Relaxed structures: Ti3Ta5C4

Biaxial strain was applied to Ti3Ta5C4 in the (0001) plane. Positive strain is tensile. The atoms and the rest of the lattice relaxed, so that the only stress is the imposed one.

Ti3Ta5C4 (P3m1), relaxed in r2SCAN (VASP):
{"group": "P3m1", "cell": {"a": 3.071, "c": 19.762}, "sites": [["C", "1a", 0, 0, 0.5655], ["C", "1a", 0, 0, 0.9372], ["C", "1c", "2/3", "1/3", 0.0673], ["C", "1c", "2/3", "1/3", 0.4301], ["Ta", "1b", "1/3", "2/3", 0.2488], ["Ta", "1b", "1/3", "2/3", 0.4977], ["Ta", "1b", "1/3", "2/3", 0.7518], ["Ta", "1c", "2/3", "1/3", 0.6278], ["Ta", "1c", "2/3", "1/3", 0.8754], ["Ti", "1a", 0, 0, 0.1244], ["Ti", "1a", 0, 0, 0.3717], ["Ti", "1b", "1/3", "2/3", 0.0023]]}

Ti3Ta5C4 (P3m1), -1% biaxial strain in the (0001) plane, relaxed in r2SCAN (VASP):
{"group": "P3m1", "cell": {"a": 3.04, "c": 19.872}, "sites": [["C", "1a", 0, 0, 0.5656], ["C", "1a", 0, 0, 0.9375], ["C", "1c", "2/3", "1/3", 0.0672], ["C", "1c", "2/3", "1/3", 0.4298], ["Ta", "1b", "1/3", "2/3", 0.2484], ["Ta", "1b", "1/3", "2/3", 0.4977], ["Ta", "1b", "1/3", "2/3", 0.7521], ["Ta", "1c", "2/3", "1/3", 0.6282], ["Ta", "1c", "2/3", "1/3", 0.8753], ["Ti", "1a", 0, 0, 0.1245], ["Ti", "1a", 0, 0, 0.3715], ["Ti", "1b", "1/3", "2/3", 0.0023]]}

Ti3Ta5C4 (P3m1), -1% biaxial strain in the (0001) plane, relaxed in PBE (GPAW):
{"group": "P3m1", "cell": {"a": 3.047, "c": 19.918}, "sites": [["C", "1a", 0, 0, 0.5653], ["C", "1a", 0, 0, 0.9379], ["C", "1c", "2/3", "1/3", 0.0675], ["C", "1c", "2/3", "1/3", 0.4294], ["Ta", "1b", "1/3", "2/3", 0.2484], ["Ta", "1b", "1/3", "2/3", 0.4975], ["Ta", "1b", "1/3", "2/3", 0.7521], ["Ta", "1c", "2/3", "1/3", 0.6279], ["Ta", "1c", "2/3", "1/3", 0.8757], ["Ti", "1a", 0, 0, 0.1244], ["Ti", "1a", 0, 0, 0.3716], ["Ti", "1b", "1/3", "2/3", 0.0024]]}

Ti3Ta5C4 (P3m1), -2% biaxial strain in the (0001) plane, relaxed in r2SCAN (VASP):
{"group": "P3m1", "cell": {"a": 3.009, "c": 19.978}, "sites": [["C", "1a", 0, 0, 0.5655], ["C", "1a", 0, 0, 0.9378], ["C", "1c", "2/3", "1/3", 0.0671], ["C", "1c", "2/3", "1/3", 0.4295], ["Ta", "1b", "1/3", "2/3", 0.2482], ["Ta", "1b", "1/3", "2/3", 0.4976], ["Ta", "1b", "1/3", "2/3", 0.7524], ["Ta", "1c", "2/3", "1/3", 0.6285], ["Ta", "1c", "2/3", "1/3", 0.8753], ["Ti", "1a", 0, 0, 0.1247], ["Ti", "1a", 0, 0, 0.3712], ["Ti", "1b", "1/3", "2/3", 0.0023]]}

Ti3Ta5C4 (P3m1), -2% biaxial strain in the (0001) plane, relaxed in PBE (GPAW):
{"group": "P3m1", "cell": {"a": 3.016, "c": 20.034}, "sites": [["C", "1a", 0, 0, 0.5652], ["C", "1a", 0, 0, 0.9382], ["C", "1c", "2/3", "1/3", 0.0674], ["C", "1c", "2/3", "1/3", 0.4292], ["Ta", "1b", "1/3", "2/3", 0.2482], ["Ta", "1b", "1/3", "2/3", 0.4973], ["Ta", "1b", "1/3", "2/3", 0.7524], ["Ta", "1c", "2/3", "1/3", 0.6283], ["Ta", "1c", "2/3", "1/3", 0.8757], ["Ti", "1a", 0, 0, 0.1246], ["Ti", "1a", 0, 0, 0.3712], ["Ti", "1b", "1/3", "2/3", 0.0024]]}

Ti3Ta5C4 (P3m1), -3% biaxial strain in the (0001) plane, relaxed in r2SCAN (VASP):
{"group": "P3m1", "cell": {"a": 2.979, "c": 20.088}, "sites": [["C", "1a", 0, 0, 0.5654], ["C", "1a", 0, 0, 0.9381], ["C", "1c", "2/3", "1/3", 0.0671], ["C", "1c", "2/3", "1/3", 0.4293], ["Ta", "1b", "1/3", "2/3", 0.248], ["Ta", "1b", "1/3", "2/3", 0.4974], ["Ta", "1b", "1/3", "2/3", 0.7526], ["Ta", "1c", "2/3", "1/3", 0.6289], ["Ta", "1c", "2/3", "1/3", 0.8753], ["Ti", "1a", 0, 0, 0.1248], ["Ti", "1a", 0, 0, 0.3709], ["Ti", "1b", "1/3", "2/3", 0.0023]]}

Ti3Ta5C4 (P3m1), -3% biaxial strain in the (0001) plane, relaxed in PBE (GPAW):
{"group": "P3m1", "cell": {"a": 2.985, "c": 20.154}, "sites": [["C", "1a", 0, 0, 0.5651], ["C", "1a", 0, 0, 0.9385], ["C", "1c", "2/3", "1/3", 0.0673], ["C", "1c", "2/3", "1/3", 0.429], ["Ta", "1b", "1/3", "2/3", 0.248], ["Ta", "1b", "1/3", "2/3", 0.4971], ["Ta", "1b", "1/3", "2/3", 0.7526], ["Ta", "1c", "2/3", "1/3", 0.6287], ["Ta", "1c", "2/3", "1/3", 0.8757], ["Ti", "1a", 0, 0, 0.1247], ["Ti", "1a", 0, 0, 0.3709], ["Ti", "1b", "1/3", "2/3", 0.0024]]}

Ti3Ta5C4 (P3m1), -3% biaxial strain in the (0001) plane, other dimensions held, relaxed in r2SCAN (VASP):
{"group": "P3m1", "cell": {"a": 2.979, "c": 19.763}, "sites": [["C", "1a", 0, 0, 0.5653], ["C", "1a", 0, 0, 0.9384], ["C", "1c", "2/3", "1/3", 0.0679], ["C", "1c", "2/3", "1/3", 0.4283], ["Ta", "1b", "1/3", "2/3", 0.2479], ["Ta", "1b", "1/3", "2/3", 0.4968], ["Ta", "1b", "1/3", "2/3", 0.7525], ["Ta", "1c", "2/3", "1/3", 0.6291], ["Ta", "1c", "2/3", "1/3", 0.8751], ["Ti", "1a", 0, 0, 0.1261], ["Ti", "1a", 0, 0, 0.3695], ["Ti", "1b", "1/3", "2/3", 0.003]]}

Ti3Ta5C4 (P3m1), -3% biaxial strain in the (0001) plane, other dimensions held, relaxed in PBE (GPAW):
{"group": "P3m1", "cell": {"a": 2.985, "c": 19.806}, "sites": [["C", "1a", 0, 0, 0.565], ["C", "1a", 0, 0, 0.9388], ["C", "1c", "2/3", "1/3", 0.0682], ["C", "1c", "2/3", "1/3", 0.428], ["Ta", "1b", "1/3", "2/3", 0.2478], ["Ta", "1b", "1/3", "2/3", 0.4966], ["Ta", "1b", "1/3", "2/3", 0.7525], ["Ta", "1c", "2/3", "1/3", 0.6289], ["Ta", "1c", "2/3", "1/3", 0.8754], ["Ti", "1a", 0, 0, 0.1261], ["Ti", "1a", 0, 0, 0.3695], ["Ti", "1b", "1/3", "2/3", 0.0031]]}
